Relaxed structures: Mo4Se6TeS

In Mo4Se6TeS, every Mo atom was replaced by Ti or W. Each began in the structure of Mo4Se6TeS, and the atoms and the lattice relaxed within its symmetry.

Ti4Se6TeS (P1), relaxed in rVV10:
12
Lattice="-0.0007 -7.1618 0.0424 6.2105 -3.5804 0.0958 -0.0144 3.5398 6.1721" pbc="T T T"
Se 2.458 -7.182 1.514
Se 5.567 -5.342 1.524
Se 5.554 -8.943 1.562
Te 2.442 -3.574 1.759
Se 1.449 1.731 4.545
Se 4.56 -3.632 4.576
Se 4.549 -0.063 4.58
S 1.454 -1.822 4.763
Ti 0.383 -0.107 6.033
Ti 3.514 -5.323 6.119
Ti 0.385 -3.634 6.094
Ti 3.497 -1.819 6.091

Ti4Se6TeS (P1), relaxed in HSE06+D3(BJ):
12
Lattice="-0.0006 -6.9462 0.0288 6.0284 -3.4726 0.0751 -0.0244 3.4434 5.8844" pbc="T T T"
Se 5.396 -8.678 1.509
Se 2.388 -6.973 1.471
Se 5.406 -5.177 1.483
Te 2.369 -3.472 1.702
Se 4.407 -7.001 4.332
Se 1.392 -5.254 4.31
Se 4.412 -3.514 4.302
S 1.398 -1.748 4.47
Ti 3.398 -5.151 5.817
Ti 0.36 -3.515 5.794
Ti 3.389 -1.752 5.805
Ti 0.365 -0.092 5.762

W4Se6TeS (P1), relaxed in rVV10:
12
Lattice="0.0013 -6.6947 0.0111 6.0413 -3.3486 0.0103 -0.0892 3.3367 6.7171" pbc="T T T"
Se 2.363 -6.704 1.335
Te 2.351 -3.333 1.563
Se 5.456 -8.377 1.786
Se 5.45 -5.01 1.753
Se 4.3 -6.712 4.701
Se 4.32 -3.358 4.686
Se 1.355 1.65 5.188
S 1.344 -1.676 5.38
W 3.727 -5.024 6.511
W 3.697 -1.695 6.512
W -0.035 -3.344 6.655
W -0.066 -0.023 6.67

W4Se6TeS (P1), relaxed in HSE06+D3(BJ):
12
Lattice="0.0011 -6.4832 0.0092 5.8832 -3.2425 0.0187 -0.0761 3.2325 6.3346" pbc="T T T"
Se 2.279 -6.493 1.315
Te 2.266 -3.226 1.534
Se 5.319 -8.114 1.746
Se 5.314 -4.851 1.726
Se 4.195 -6.499 4.38
Se 4.224 -3.249 4.372
Se 1.348 1.599 4.838
S 1.338 -1.622 5.014
W 3.632 -4.864 6.147
W 3.604 -1.639 6.152
W -0.021 -3.243 6.269
W -0.049 -0.016 6.287

Ti4Se6TeS (P1), held on the lattice of Mo4Se6TeS, relaxed in r2SCAN+D3(BJ):
12
Lattice="0.0014 -6.5657 0.0099 5.9618 -3.2841 0.028 -0.069 3.2734 6.6208" pbc="T T T"
Se 5.333 -8.198 1.515
Se 2.345 -6.6 1.512
Se 5.339 -4.907 1.497
Te 2.358 -3.297 1.784
Se 4.332 -3.298 4.896
Se 4.321 -0.025 4.91
Se 1.345 1.629 4.908
S 1.35 -1.637 5.106
Ti 3.317 -4.865 6.492
Ti 0.336 -3.318 6.492
Ti 3.296 -1.614 6.487
Ti 0.289 -0.063 6.471

Ti4Se6TeS (P1), held on the lattice of Mo4Se6TeS, relaxed in rVV10:
12
Lattice="0.0014 -6.6738 0.0106 6.0676 -3.3382 0.0205 -0.079 3.3266 6.6161" pbc="T T T"
Se 5.425 -8.332 1.535
Se 2.39 -6.707 1.537
Se 5.439 -4.985 1.515
Te 2.4 -3.348 1.808
Se 4.399 -3.352 4.859
Se 4.385 -0.025 4.873
Se 1.357 1.653 4.877
S 1.366 -1.665 5.092
Ti 3.373 -4.944 6.48
Ti 0.336 -3.38 6.484
Ti 3.341 -1.639 6.473
Ti 0.283 -0.07 6.462

Ti4Se6TeS (P1), held on the lattice of Mo4Se6TeS, relaxed in HSE06+D3(BJ):
12
Lattice="0.0008 -6.4397 0.0091 5.889 -3.2206 0.0235 -0.071 3.2108 6.2592" pbc="T T T"
Se 5.284 -8.031 1.522
Se 2.314 -6.494 1.516
Se 5.256 -4.796 1.501
Te 2.325 -3.225 1.765
Se 4.284 -3.231 4.544
Se 4.272 -6.478 4.556
Se 1.341 -4.837 4.557
S 1.321 -1.598 4.741
Ti 3.246 -4.754 6.128
Ti 0.324 -3.266 6.132
Ti 3.275 -1.562 6.136
Ti 0.28 -0.1 6.127
